Crystal record: Sc2BiSb5S12 (P1)

Sc2BiSb5S12 was derived from ScBi3S6 (R-3) by replacing 83.3% of the Bi by Sb in an ordered pattern.

Structure relaxed by r2SCAN in our DFT code. Also run on that structure: G0W0@HSE06 (VASP).

Computing times, on virtual CPUs of a shared AMD EPYC server
Method | k-points | One run
r2SCAN (our DFT code) | 3×3×3 | 2.9 min on 2 CPUs
r2SCAN+SOC (our DFT code) | 3×3×3 | 81 s on 6 CPUs
HSE06 (our DFT code) | 2×2×2 | 50 s on 2 CPUs
DD-PBE0 (VASP) | 2×2×2 | not given
G0W0@HSE06 (VASP) | 1×1×1 | not given
evGW@r2SCAN (VASP) | 1×1×1 | not given
One run is the wall time to compute the 20-atom cell from scratch, at fixed geometry with those k-points, plus any analysis of its bands, orbitals and charges, which differs between methods. One run of DD-PBE0 (VASP) leaves out the run for its permittivity.

The G0W0@HSE06 k-mesh misses a band edge, which was reached by a step of 0.65 eV along the r2SCAN bands. Spin-orbit coupling is left out of the properties listed below, though the crystal holds Bi and Sb. The formation energy's elemental references include the S8 molecule.

The crystal is triclinic (P1). Its primitive cell in POSCAR format:
Sc2BiSb5S12
1.0
6.0711 3.5033 4.0713
-6.1164 3.5037 4.1287
-0.0223 -7.0555 4.1357
S Sc Sb Bi
12 2 5 1
Direct
0.4397 0.5418 0.192
0.5582 0.4523 0.803
0.1939 0.4429 0.545
0.8074 0.5561 0.4458
0.5429 0.1893 0.4425
0.4552 0.8031 0.5586
0.9113 0.0375 0.6953
0.0917 0.9711 0.3172
0.6841 0.9052 0.0207
0.3104 0.089 0.9792
0.0285 0.6909 0.9162
0.9735 0.3113 0.0925
0.9968 0.998 0.0053
0.5004 0.4945 0.4957
0.262 0.3818 0.9535
0.7392 0.6143 0.0416
0.9403 0.2792 0.3867
0.3816 0.9447 0.2647
0.6153 0.0516 0.7335
0.0678 0.7453 0.6107

Method | Band gap (eV) | Formation energy (eV/atom) | Volume per atom (Å³) | Mean static permittivity
r2SCAN | 1.86 | −0.752 | 26.46 | 28.2
G0W0@HSE06 | 2.84 | n/a | n/a | n/a

In r2SCAN the gap is indirect; the valence edge is mainly S p; the conduction edge is mainly Sb p and Sc d. evGW@r2SCAN tends to overestimate gaps. The self-consistent evGW@r2SCAN in the program VASP gives a band gap of 2.88 eV. Local-orbital LDA in the program CP2K disagrees on the volume per atom, giving 24.52 Å³.

At 0 K, r2SCAN finds no imaginary vibration at the zone centre.